Relaxed structures: Tl2CO3

In Tl2CO3, every Tl atom was replaced by Rb, In or Cs. Each began in the structure of Tl2CO3, and the atoms and the lattice relaxed within its symmetry.

Tl2CO3 (P63/mcm), unstable to distortion according to a learned potential, relaxed in PBEsol (VASP):
{"group": "P6_3/mcm", "cell": {"a": 5.649, "c": 7.06}, "sites": [["C", "2a", 0, 0, 0.25], ["O", "6g", 0, 0.2304, 0.25], ["Tl", "4d", "1/3", "2/3", 0]]}

Tl2CO3 (P63/mcm), unstable to distortion according to a learned potential, relaxed in rSCAN (VASP):
{"group": "P6_3/mcm", "cell": {"a": 5.692, "c": 7.087}, "sites": [["C", "2a", 0, 0, 0.25], ["O", "6g", 0, 0.2277, 0.25], ["Tl", "4d", "1/3", "2/3", 0]]}

Rb2CO3 (P63/mcm), relaxed in r2SCAN (VASP):
{"group": "P6_3/mcm", "cell": {"a": 5.756, "c": 7.2}, "sites": [["C", "2a", 0, 0, 0.25], ["O", "6g", 0, 0.2259, 0.25], ["Rb", "4d", "1/3", "2/3", 0]]}

Rb2CO3 (P63/mcm), relaxed in PBEsol (VASP):
{"group": "P6_3/mcm", "cell": {"a": 5.724, "c": 7.17}, "sites": [["C", "2a", 0, 0, 0.25], ["O", "6g", 0, 0.2278, 0.25], ["Rb", "4d", "1/3", "2/3", 0]]}

Rb2CO3 (P63/mcm), relaxed in rSCAN (VASP):
{"group": "P6_3/mcm", "cell": {"a": 5.74, "c": 7.173}, "sites": [["C", "2a", 0, 0, 0.25], ["O", "6g", 0, 0.2261, 0.25], ["Rb", "4d", "1/3", "2/3", 0]]}

In2CO3 (P63/mcm), unstable to distortion according to a learned potential, relaxed in PBEsol (VASP):
{"group": "P6_3/mcm", "cell": {"a": 5.384, "c": 7.416}, "sites": [["C", "2a", 0, 0, 0.25], ["In", "4d", "1/3", "2/3", 0], ["O", "6g", 0, 0.2415, 0.25]]}

In2CO3 (P63/mcm), unstable to distortion according to a learned potential, relaxed in rSCAN (VASP):
{"group": "P6_3/mcm", "cell": {"a": 5.371, "c": 7.571}, "sites": [["C", "2a", 0, 0, 0.25], ["In", "4d", "1/3", "2/3", 0], ["O", "6g", 0, 0.241, 0.25]]}

Cs2CO3 (P63/mcm), unstable to distortion according to a learned potential, relaxed in r2SCAN (VASP):
{"group": "P6_3/mcm", "cell": {"a": 6.11, "c": 7.63}, "sites": [["C", "2a", 0, 0, 0.25], ["Cs", "4d", "1/3", "2/3", 0], ["O", "6g", 0, 0.2132, 0.25]]}

Cs2CO3 (P63/mcm), unstable to distortion according to a learned potential, relaxed in PBEsol (VASP):
{"group": "P6_3/mcm", "cell": {"a": 6.044, "c": 7.553}, "sites": [["C", "2a", 0, 0, 0.25], ["Cs", "4d", "1/3", "2/3", 0], ["O", "6g", 0, 0.216, 0.25]]}

Cs2CO3 (P63/mcm), unstable to distortion according to a learned potential, relaxed in rSCAN (VASP):
{"group": "P6_3/mcm", "cell": {"a": 6.095, "c": 7.605}, "sites": [["C", "2a", 0, 0, 0.25], ["Cs", "4d", "1/3", "2/3", 0], ["O", "6g", 0, 0.2133, 0.25]]}

Cs2CO3 (P63/mcm), held on the lattice of Tl2CO3, relaxed in r2SCAN (VASP):
{"group": "P6_3/mcm", "cell": {"a": 5.7, "c": 7.099}, "sites": [["C", "2a", 0, 0, 0.25], ["Cs", "4d", "1/3", "2/3", 0], ["O", "6g", 0, 0.2259, 0.25]]}

Cs2CO3 (P63/mcm), held on the lattice of Tl2CO3, relaxed in PBEsol (VASP):
{"group": "P6_3/mcm", "cell": {"a": 5.649, "c": 7.06}, "sites": [["C", "2a", 0, 0, 0.25], ["Cs", "4d", "1/3", "2/3", 0], ["O", "6g", 0, 0.2286, 0.25]]}

Cs2CO3 (P63/mcm), held on the lattice of Tl2CO3, relaxed in rSCAN (VASP):
{"group": "P6_3/mcm", "cell": {"a": 5.692, "c": 7.088}, "sites": [["C", "2a", 0, 0, 0.25], ["Cs", "4d", "1/3", "2/3", 0], ["O", "6g", 0, 0.2258, 0.25]]}
